Relaxed structures: Al4AsSb3

Films of Al4AsSb3 with (11-20) faces were cut to different thicknesses. Each has the bulk's composition, and bare surfaces. The in-plane lattice was held at the bulk's, and all atoms relaxed.

Al4AsSb3 (P3m1), relaxed in HSE06:
{"group": "P3m1", "cell": {"a": 4.266, "c": 14.052}, "sites": [["Al", "1a", 0, 0, 0.2468], ["Al", "1a", 0, 0, 0.7616], ["Al", "1b", "1/3", "2/3", 0.5038], ["Al", "1b", "1/3", "2/3", 0.9894], ["As", "1a", 0, 0, 0.9381], ["Sb", "1a", 0, 0, 0.4369], ["Sb", "1b", "1/3", "2/3", 0.1798], ["Sb", "1b", "1/3", "2/3", 0.6938]]}

The (11-20) surface of Al4AsSb3 (P3m1), 4.3 Å film, relaxed in HSE06:
16
Lattice="14.0506 0 0 0 7.3873 0 0 0 15.129" pbc="T T F"
Sb 4.466 1.301 6.168
Sb 11.598 1.3 6.179
Sb 8.034 3.693 6.183
As 1.02 3.554 6.527
Al 13.998 1.513 7.236
Al 6.869 1.576 7.216
Al 10.437 3.41 7.228
Al 3.29 3.352 7.305
Al 3.29 7.045 7.824
Al 13.998 5.207 7.893
Al 6.869 5.269 7.913
Al 10.437 7.104 7.901
As 1.02 7.248 8.602
Sb 8.034 -0.001 8.946
Sb 4.466 4.995 8.961
Sb 11.598 4.994 8.95

The (11-20) surface of Al4AsSb3 (P3m1), 4.3 Å film, relaxed in PBEsol:
16
Lattice="14.0241 0 0 0 7.3751 0 0 0 15.129" pbc="T T F"
Sb 4.461 1.312 6.157
Sb 11.579 1.312 6.164
Sb 8.024 3.67 6.171
As 1.019 3.541 6.503
Al 6.852 1.569 7.238
Al 10.414 3.407 7.249
Al 13.97 1.506 7.25
Al 3.281 3.351 7.32
Al 3.281 7.038 7.809
Al 13.97 5.193 7.879
Al 6.852 5.256 7.891
Al 10.414 7.094 7.88
As 1.019 7.228 8.626
Sb 4.461 4.999 8.972
Sb 11.579 4.999 8.965
Sb 8.024 7.358 8.958

The (11-20) surface of Al4AsSb3 (P3m1), 4.3 Å film, relaxed in r2SCAN:
16
Lattice="14.0859 0 0 0 7.393 0 0 0 15.129" pbc="T T F"
Sb 4.479 1.303 6.174
Sb 11.628 1.303 6.185
Sb 8.055 3.699 6.188
As 1.024 3.55 6.55
Al 14.031 1.511 7.235
Al 6.886 1.579 7.213
Al 10.462 3.417 7.224
Al 3.297 3.353 7.305
Al 3.297 7.05 7.824
Al 14.031 5.207 7.894
Al 6.886 5.275 7.916
Al 10.462 7.113 7.905
As 1.024 7.247 8.579
Sb 8.055 0.003 8.941
Sb 11.628 4.999 8.944
Sb 4.479 4.999 8.955

The (11-20) surface of Al4AsSb3 (P3m1), 6.4 Å film, relaxed in HSE06:
24
Lattice="14.0506 0 0 0 7.3873 0 0 0 17.258" pbc="T T F"
Sb 11.562 1.044 6.212
Sb 4.323 1.068 6.211
Sb 7.944 3.879 6.203
As 0.913 3.765 6.475
Al 6.8 1.634 6.908
Al 10.419 3.299 6.903
Al 13.999 1.611 7.038
Al 3.227 3.315 6.958
Al 3.499 0.171 8.629
Al 10.742 0.154 8.629
Al 0.271 4.833 8.629
Al 7.172 4.789 8.629
Sb 4.447 4.996 8.629
Sb 11.591 4.963 8.629
As 0.976 7.358 8.629
Sb 8.015 7.378 8.629
Al 13.999 1.611 10.22
Al 3.227 3.315 10.3
Al 6.8 1.634 10.35
Al 10.419 3.299 10.355
As 0.913 3.765 10.783
Sb 11.562 1.044 11.046
Sb 4.323 1.068 11.047
Sb 7.944 3.879 11.055

The (11-20) surface of Al4AsSb3 (P3m1), 6.4 Å film, relaxed in PBEsol:
24
Lattice="14.0241 0 0 0 7.3751 0 0 0 17.258" pbc="T T F"
Sb 11.539 1.037 6.202
Sb 4.316 1.066 6.205
Sb 7.93 3.87 6.198
As 0.906 3.761 6.461
Al 6.78 1.642 6.948
Al 10.394 3.28 6.94
Al 3.215 3.302 6.992
Al 13.964 1.616 7.064
Al 3.49 0.209 8.629
Al 10.731 0.184 8.629
Al 7.162 4.746 8.629
Al 0.287 4.805 8.629
Sb 4.445 5.014 8.629
Sb 11.583 4.973 8.629
As 0.978 7.332 8.629
Sb 8.012 7.342 8.629
Al 13.964 1.616 10.194
Al 6.78 1.642 10.31
Al 3.215 3.302 10.266
Al 10.394 3.28 10.318
As 0.906 3.761 10.797
Sb 11.539 1.037 11.056
Sb 4.316 1.066 11.053
Sb 7.93 3.87 11.06

The (11-20) surface of Al4AsSb3 (P3m1), 6.4 Å film, relaxed in r2SCAN:
24
Lattice="14.0859 0 0 0 7.393 0 0 0 17.258" pbc="T T F"
Sb 4.335 1.074 6.21
Sb 11.594 1.051 6.212
Sb 7.965 3.877 6.202
As 0.917 3.759 6.482
Al 6.819 1.629 6.901
Al 10.447 3.309 6.896
Al 14.036 1.607 7.037
Al 3.234 3.323 6.952
Al 3.5 0.17 8.629
Al 10.764 0.155 8.629
Al 0.269 4.839 8.629
Al 7.183 4.793 8.629
Sb 4.456 5.002 8.629
Sb 11.622 4.971 8.629
As 0.979 7.362 8.629
Sb 8.035 7.381 8.629
Al 14.036 1.607 10.221
Al 3.234 3.323 10.306
Al 6.819 1.629 10.357
Al 10.447 3.309 10.362
As 0.917 3.759 10.776
Sb 4.335 1.074 11.048
Sb 11.594 1.051 11.046
Sb 7.965 3.877 11.056

The (11-20) surface of Al4AsSb3 (P3m1), 8.5 Å film, relaxed in HSE06:
32
Lattice="14.0506 0 0 0 7.3873 0 0 0 19.387" pbc="T T F"
Sb 4.308 1.113 6.138
Sb 11.557 1.088 6.155
Sb 7.952 3.84 6.168
As 0.886 3.715 6.588
Al 6.75 1.66 6.965
Al 10.394 3.275 7
Al 3.19 3.267 7.088
Al 13.923 1.599 7.188
Al 3.475 0.098 8.473
Al 10.667 0.088 8.465
Al 7.11 4.863 8.492
Sb 7.975 0.008 8.626
Al 0.232 4.888 8.641
Sb 4.414 4.974 8.673
Sb 11.569 4.959 8.677
As 0.973 7.35 8.66
Al 0.232 1.194 10.746
Sb 4.414 1.281 10.714
Sb 11.569 1.265 10.71
As 0.973 3.657 10.727
Sb 7.975 3.701 10.761
Al 7.11 1.17 10.895
Al 3.475 3.792 10.914
Al 10.667 3.781 10.922
Al 13.923 5.293 12.199
Al 3.19 6.961 12.299
Al 6.75 5.354 12.422
Al 10.394 6.968 12.387
As 0.886 0.021 12.799
Sb 7.952 0.147 13.219
Sb 4.308 4.807 13.249
Sb 11.557 4.782 13.232

The (11-20) surface of Al4AsSb3 (P3m1), 8.5 Å film, relaxed in PBEsol:
32
Lattice="14.0241 0 0 0 7.3751 0 0 0 19.387" pbc="T T F"
Sb 4.302 1.118 6.126
Sb 11.53 1.087 6.141
Sb 7.945 3.832 6.169
As 0.878 3.704 6.595
Al 6.724 1.676 7.008
Al 3.175 3.242 7.14
Al 10.367 3.25 7.052
Al 13.873 1.602 7.227
Al 3.474 0.121 8.466
Al 10.651 0.106 8.46
Al 7.102 4.837 8.495
Sb 7.964 7.37 8.628
Al 0.245 4.868 8.658
Sb 4.411 4.984 8.683
Sb 11.557 4.966 8.689
As 0.979 7.323 8.654
Al 0.245 1.18 10.729
Sb 4.411 1.296 10.704
Sb 11.557 1.278 10.698
As 0.979 3.636 10.733
Sb 7.964 3.682 10.759
Al 7.102 1.149 10.892
Al 3.474 3.808 10.921
Al 10.651 3.793 10.927
Al 13.873 5.289 12.16
Al 3.175 6.929 12.247
Al 10.367 6.937 12.335
Al 6.724 5.364 12.379
As 0.878 0.016 12.792
Sb 7.945 0.144 13.218
Sb 11.53 4.774 13.246
Sb 4.302 4.806 13.261

The (11-20) surface of Al4AsSb3 (P3m1), 8.5 Å film, relaxed in r2SCAN:
32
Lattice="14.0859 0 0 0 7.393 0 0 0 19.387" pbc="T T F"
Sb 4.321 1.113 6.141
Sb 11.588 1.09 6.158
Sb 7.972 3.843 6.169
As 0.893 3.711 6.6
Al 6.771 1.655 6.951
Al 10.423 3.284 6.983
Al 3.201 3.275 7.073
Al 13.964 1.594 7.177
Al 3.475 0.099 8.478
Al 10.691 0.089 8.471
Al 7.122 4.868 8.495
Sb 7.994 0.008 8.619
Al 0.229 4.894 8.643
Sb 4.423 4.979 8.664
Sb 11.598 4.963 8.666
As 0.973 7.357 8.655
Al 0.229 1.198 10.744
Sb 4.423 1.283 10.723
Sb 11.598 1.267 10.721
As 0.973 3.66 10.732
Sb 7.994 3.704 10.768
Al 7.122 1.171 10.892
Al 3.475 3.795 10.909
Al 10.691 3.785 10.916
Al 13.964 5.291 12.21
Al 3.201 6.972 12.314
Al 6.771 5.352 12.436
Al 10.423 6.981 12.404
As 0.893 0.014 12.787
Sb 7.972 0.147 13.218
Sb 4.321 4.81 13.246
Sb 11.588 4.786 13.229

The (11-20) surface of Al4AsSb3 (P3m1), 10.6 Å film, relaxed in HSE06:
40
Lattice="14.0506 0 0 0 7.3873 0 0 0 21.516" pbc="T T F"
Sb 4.277 1.089 6.169
Sb 11.555 1.063 6.187
Sb 7.931 3.842 6.163
As 0.858 3.718 6.623
Al 6.731 1.657 6.936
Al 10.38 3.266 6.954
Al 3.168 3.266 7.053
Al 13.904 1.605 7.231
Al 3.443 0.096 8.518
Al 10.662 0.086 8.506
Al 7.096 4.861 8.495
Sb 4.408 4.989 8.589
Sb 11.56 4.964 8.596
Sb 7.97 7.383 8.57
Al 0.207 4.886 8.685
As 0.95 7.345 8.714
Al 0.231 1.236 10.758
Sb 4.367 1.242 10.758
Al 7.052 1.22 10.758
Sb 11.571 1.229 10.758
As 0.954 3.696 10.758
Al 3.454 3.748 10.758
Sb 7.953 3.72 10.758
Al 10.631 3.722 10.758
Al 0.207 4.886 12.831
As 0.95 7.345 12.802
Sb 4.408 4.989 12.927
Sb 11.56 4.964 12.92
Sb 7.97 7.383 12.946
Al 3.443 0.096 12.998
Al 10.662 0.086 13.01
Al 7.096 4.861 13.021
Al 13.904 1.605 14.285
Al 3.168 3.266 14.463
Al 6.731 1.657 14.58
Al 10.38 3.266 14.562
As 0.858 3.718 14.893
Sb 4.277 1.089 15.347
Sb 11.555 1.063 15.329
Sb 7.931 3.842 15.353

The (11-20) surface of Al4AsSb3 (P3m1), 10.6 Å film, relaxed in PBEsol:
40
Lattice="14.0241 0 0 0 7.3751 0 0 0 21.516" pbc="T T F"
Sb 4.27 1.086 6.168
Sb 11.528 1.057 6.185
Sb 7.918 3.837 6.166
As 0.848 3.707 6.626
Al 6.704 1.674 6.985
Al 10.348 3.241 7.003
Al 3.152 3.241 7.103
Al 13.853 1.611 7.278
Al 3.437 0.115 8.52
Al 10.646 0.103 8.512
Al 7.087 4.837 8.5
Sb 4.405 4.997 8.591
Sb 11.546 4.969 8.596
Sb 7.96 7.36 8.573
Al 0.215 4.868 8.694
As 0.951 7.32 8.718
Al 0.248 1.227 10.758
Al 7.043 1.208 10.758
Sb 11.565 1.237 10.758
Sb 4.362 1.25 10.758
As 0.959 3.68 10.758
Sb 7.945 3.705 10.758
Al 10.62 3.726 10.758
Al 3.454 3.755 10.758
Al 0.215 4.868 12.822
As 0.951 7.32 12.798
Sb 4.405 4.997 12.925
Sb 11.546 4.969 12.92
Sb 7.96 7.36 12.943
Al 3.437 0.115 12.996
Al 10.646 0.103 13.004
Al 7.087 4.837 13.016
Al 13.853 1.611 14.238
Al 3.152 3.241 14.413
Al 6.704 1.674 14.531
Al 10.348 3.241 14.513
As 0.848 3.707 14.89
Sb 4.27 1.086 15.348
Sb 11.528 1.057 15.331
Sb 7.918 3.837 15.35

The (11-20) surface of Al4AsSb3 (P3m1), 10.6 Å film, relaxed in r2SCAN:
40
Lattice="14.0859 0 0 0 7.393 0 0 0 21.516" pbc="T T F"
Sb 4.289 1.092 6.168
Sb 11.588 1.067 6.185
Sb 7.954 3.842 6.161
As 0.865 3.713 6.634
Al 6.751 1.652 6.924
Al 10.41 3.275 6.942
Al 3.178 3.274 7.043
Al 13.945 1.6 7.222
Al 3.445 0.096 8.518
Al 10.685 0.086 8.504
Al 7.109 4.865 8.493
Sb 4.418 4.994 8.586
Sb 11.591 4.969 8.592
Sb 7.989 7.388 8.565
Al 0.206 4.892 8.686
As 0.952 7.351 8.713
Al 0.227 1.237 10.758
Sb 4.377 1.244 10.758
Al 7.066 1.221 10.758
Sb 11.598 1.231 10.758
As 0.955 3.7 10.758
Sb 7.973 3.723 10.758
Al 10.655 3.727 10.758
Al 3.455 3.752 10.758
Al 0.206 4.892 12.83
As 0.952 7.351 12.803
Sb 4.418 4.994 12.93
Sb 11.591 4.969 12.924
Al 3.445 0.096 12.998
Al 10.685 0.086 13.012
Al 7.109 4.865 13.023
Sb 7.989 7.388 12.951
Al 13.945 1.6 14.294
Al 3.178 3.274 14.473
Al 6.751 1.652 14.592
Al 10.41 3.275 14.574
As 0.865 3.713 14.882
Sb 4.289 1.092 15.348
Sb 11.588 1.067 15.331
Sb 7.954 3.842 15.355
